Computed properties of NiZnSSe (Cm)

NiZnSSe was derived from MnZnSSe (R3m; itself made from MnSe by substitution) by replacing Mn by Ni.

We optimised the atoms and lattice with plane-wave PBE in GPAW, keeping the symmetry. We then ran PBEsol (VASP) on the result. For comparison we relaxed it with the machine-learned potential MACE-MPA-0.

Computing times, on virtual CPUs of a shared server
Method | k-points | One run
PBE (GPAW) | 10×6×6 | 4.6 min on 8 CPUs
PBEsol (VASP) | 10×6×6 | not given
MACE-MPA-0 | n/a | under 1 s on 1 CPU
One run is the wall time to compute the 8-atom cell from scratch, at fixed geometry with those k-points, plus any analysis of its bands, orbitals and charges, which differs between methods.

The relaxed crystal lies within 0.1 Å of the higher symmetry R3m. In a test of crystals so near a higher symmetry, about one in twenty had stopped over 1 meV per atom short of its minimum. The density of states is a broadened average over interpolated bands, and can be 20% or more from the value at the Fermi level itself. The formation energy's elemental references include the S8 molecule. Bulk NiZnSSe was computed with one antiparallel order, which can lower its symmetry. At its relaxed geometry under PBE, the parallel order ends within 15 meV per magnetic atom, so the true order is left open.

The crystal is monoclinic (Cm). Its 8-atom cell in extended XYZ format, in Å:
8
Lattice="-1.9208 -3.327 0 1.8918 -1.0923 -6.1797 5.7303 -3.3084 0.0224" pbc="T T T"
S 1.902 -1.098 -3.721
S 3.807 -4.416 -3.71
Ni 5.72 -5.521 -3.229
Ni 3.816 -2.203 -3.24
Zn 1.888 -1.09 -6.06
Zn 3.793 -4.408 -6.049
Se -0.011 -2.212 -0.866
Se 3.814 -2.202 -0.855

Property | Method and value
Formation energy (eV/atom) | PBE gives −0.395, MACE-MPA-0 gives −0.416
Volume per atom (Å³) | PBE gives 19.66, MACE-MPA-0 gives 19.72
Bulk modulus (GPa) | MACE-MPA-0 gives 61
Density of states within 0.4 eV of E_F (states/eV per atom) | PBE gives 0.72, PBEsol gives 0.79

It has no band gap in PBE, and the states at the Fermi level are mainly Ni d.

At 0 K, MACE-MPA-0 finds no imaginary vibration in a supercell of 64 atoms.